Relaxed structures: Sc4In2O

Films of Sc4In2O with (001) faces were cut to different thicknesses. Each has the bulk's composition, and bare surfaces. Indices refer to the conventional cell of the ordered crystal (I4/mmm). The in-plane lattice was held at the bulk's, and all atoms relaxed.

Sc4In2O (I4/mmm), relaxed in r2SCAN+D3(BJ)-ATM:
{"group": "I4/mmm", "cell": {"a": 4.313, "c": 15.215}, "sites": [["In", "4e", 0, 0, 0.3587], ["O", "2a", 0, 0, 0], ["Sc", "4c", 0, 0.5, 0], ["Sc", "4e", 0, 0, 0.1612]]}

The (001) surface of Sc4In2O (I4/mmm), 7.5 Å film, relaxed in r2SCAN:
7
Lattice="4.3287 0 0 0 4.3287 0 0 0 17.8303" pbc="T T F"
Sc 2.164 2.164 6.586
In 0 0 6.719
Sc 2.164 0 8.915
Sc 0 2.164 8.915
O 2.164 2.164 8.915
In 0 0 11.111
Sc 2.164 2.164 11.244

The (001) surface of Sc4In2O (I4/mmm), 7.5 Å film, relaxed in PBEsol:
7
Lattice="4.2943 0 0 0 4.2943 0 0 0 17.8303" pbc="T T F"
Sc 2.147 2.147 6.638
In 0 0 6.753
Sc 2.147 0 8.915
Sc 0 2.147 8.915
O 2.147 2.147 8.915
In 0 0 11.077
Sc 2.147 2.147 11.192

The (001) surface of Sc4In2O (I4/mmm), 7.5 Å film, relaxed in r2SCAN+D3(BJ)-ATM:
7
Lattice="4.3127 0 0 0 4.3127 0 0 0 17.8303" pbc="T T F"
Sc 2.156 2.156 6.587
In 0 0 6.721
Sc 2.156 0 8.915
Sc 0 2.156 8.915
O 2.156 2.156 8.915
In 0 0 11.109
Sc 2.156 2.156 11.244

The (001) surface of Sc4In2O (I4/mmm), 15.1 Å film, relaxed in r2SCAN:
14
Lattice="4.3287 0 0 0 4.3287 0 0 0 25.3709" pbc="T T F"
Sc 2.164 2.164 6.52
In 0 0 6.661
O 2.164 2.164 8.832
Sc 2.164 0 8.852
Sc 0 2.164 8.852
In 0 0 11.021
Sc 2.164 2.164 11.326
Sc 0 0 14.045
In 2.164 2.164 14.35
O 0 0 16.539
Sc 2.164 0 16.519
Sc 0 2.164 16.519
In 2.164 2.164 18.71
Sc 0 0 18.851

The (001) surface of Sc4In2O (I4/mmm), 15.1 Å film, relaxed in PBEsol:
14
Lattice="4.2943 0 0 0 4.2943 0 0 0 25.3709" pbc="T T F"
Sc 2.147 2.147 6.626
In 0 0 6.753
Sc 2.147 0 8.908
Sc 0 2.147 8.908
O 2.147 2.147 8.918
In 0 0 11.051
Sc 2.147 2.147 11.316
Sc 0 0 14.055
In 2.147 2.147 14.32
O 0 0 16.453
Sc 2.147 0 16.463
Sc 0 2.147 16.463
In 2.147 2.147 18.618
Sc 0 0 18.745

The (001) surface of Sc4In2O (I4/mmm), 15.1 Å film, relaxed in r2SCAN+D3(BJ)-ATM:
14
Lattice="4.3127 0 0 0 4.3127 0 0 0 25.3709" pbc="T T F"
Sc 2.156 2.156 6.537
In 0 0 6.68
Sc 2.156 0 8.87
Sc 0 2.156 8.87
O 2.156 2.156 8.852
In 0 0 11.031
Sc 2.156 2.156 11.334
Sc 0 0 14.037
In 2.156 2.156 14.34
O 0 0 16.519
Sc 2.156 0 16.501
Sc 0 2.156 16.501
In 2.156 2.156 18.691
Sc 0 0 18.834

The (001) surface of Sc4In2O (I4/mmm), 22.6 Å film, relaxed in r2SCAN:
21
Lattice="4.3287 0 0 0 4.3287 0 0 0 32.9114" pbc="T T F"
Sc 2.164 2.164 6.467
In 0 0 6.608
Sc 2.164 0 8.8
Sc 0 2.164 8.8
O 2.164 2.164 8.779
In 0 0 10.969
Sc 2.164 2.164 11.276
Sc 0 0 13.996
In 2.164 2.164 14.297
O 0 0 16.456
Sc 2.164 0 16.456
Sc 0 2.164 16.456
In 2.164 2.164 18.614
Sc 0 0 18.915
Sc 2.164 2.164 21.635
In 0 0 21.943
Sc 2.164 0 24.111
Sc 0 2.164 24.111
O 2.164 2.164 24.132
In 0 0 26.303
Sc 2.164 2.164 26.445

The (001) surface of Sc4In2O (I4/mmm), 22.6 Å film, relaxed in PBEsol:
21
Lattice="4.2943 0 0 0 4.2943 0 0 0 32.9114" pbc="T T F"
Sc 2.147 2.147 6.629
In 0 0 6.754
Sc 2.147 0 8.911
Sc 0 2.147 8.911
O 2.147 2.147 8.922
In 0 0 11.05
Sc 2.147 2.147 11.323
Sc 0 0 14.044
In 2.147 2.147 14.323
O 0 0 16.456
Sc 2.147 0 16.456
Sc 0 2.147 16.456
In 2.147 2.147 18.589
Sc 0 0 18.867
Sc 2.147 2.147 21.588
In 0 0 21.861
Sc 2.147 0 24
Sc 0 2.147 24
O 2.147 2.147 23.99
In 0 0 26.157
Sc 2.147 2.147 26.283

The (001) surface of Sc4In2O (I4/mmm), 22.6 Å film, relaxed in r2SCAN+D3(BJ)-ATM:
21
Lattice="4.3127 0 0 0 4.3127 0 0 0 32.9114" pbc="T T F"
Sc 2.156 2.156 6.501
In 0 0 6.644
Sc 2.156 0 8.835
Sc 0 2.156 8.835
O 2.156 2.156 8.815
In 0 0 10.995
Sc 2.156 2.156 11.303
Sc 0 0 14.004
In 2.156 2.156 14.305
O 0 0 16.456
Sc 2.156 0 16.456
Sc 0 2.156 16.456
In 2.156 2.156 18.607
Sc 0 0 18.908
Sc 2.156 2.156 21.609
In 0 0 21.916
Sc 2.156 0 24.076
Sc 0 2.156 24.076
O 2.156 2.156 24.096
In 0 0 26.267
Sc 2.156 2.156 26.41
